Tetragonal Pd4AgAl5 from first principles

This crystal was derived from Ni4AgAl5 (P4/mmm) by replacing Ni by Pd.

Method
The geometry is from r2SCAN (our DFT code, 500 eV cutoff) under symmetry constraints. Values from the hybrid HSE06 (our DFT code) and PBEsol (our DFT code) follow a separate relaxation.

Computing times, on virtual CPUs of a shared AMD EPYC server
Method | k-points | One run
r2SCAN (our DFT code) | 12×12×2 | 76 s on 1 CPU
PBEsol (our DFT code) | 12×12×2 | 39 s on 1 CPU
r2SCAN+rVV10 (our DFT code) | 12×12×2 | 39 s on 1 CPU
OFR2 (VASP) | 12×12×2 | not given
HSE03 (our DFT code) | 11×11×2 | 40 s on 6 CPUs
HSE06 (our DFT code) | 11×11×2 | 43 s on 6 CPUs
One run is the wall time to compute the 10-atom cell from scratch, at fixed geometry with those k-points, plus any analysis of its bands, orbitals and charges, which differs between methods.

The resistivity is only the part that phonons cause in a perfect, ordered crystal, by the Boltzmann equation with harmonic phonons and no thermal expansion. In tests, half of 74 compounds measured 1.1 to 2 times r2SCAN's value, or 1.2 to 2.1 times PBEsol's, in part from their defects. A quarter measured more, carbides often several times as much, and a few about a third less than was computed. The mean over directions is the inverse of the mean conductivity, and is near a polycrystal's value. HSE06 tends to make a metal's bands too wide and its moments too large, so a GGA is often nearer to measurement.

Structure
The crystal is tetragonal (P4/mmm). Its primitive cell in POSCAR format:
Pd4AgAl5
1.0
3.0897 0 0
0 3.0897 0
0 0 15.2603
Al Pd Ag
5 4 1
Direct
0.5 0.5 0.5
0.5 0.5 0.1113
0.5 0.5 0.8887
0.5 0.5 0.3049
0.5 0.5 0.6951
0 0 0.2045
0 0 0.7955
0 0 0.4019
0 0 0.5981
0 0 0

Stability
At 0 K, r2SCAN finds no imaginary vibration in a supercell of 500 atoms.

Properties
Property | Method and value
Formation energy (eV/atom) | r2SCAN gives −0.727, HSE06 gives −0.849, PBEsol gives −0.738
Volume per atom (Å³) | r2SCAN gives 14.57, HSE06 gives 14.65, PBEsol gives 14.43
Resistivity from phonons at 300 K (mean over directions), in μΩ cm | r2SCAN gives 8.76, PBEsol gives 9.32
Bulk modulus (GPa) | PBEsol gives 155

It has no band gap in r2SCAN, and the states at the Fermi level are mainly Al p and Pd d. It has none in HSE03 or HSE06 either. The force field EAM has no result, as it relaxes the parent to another structure.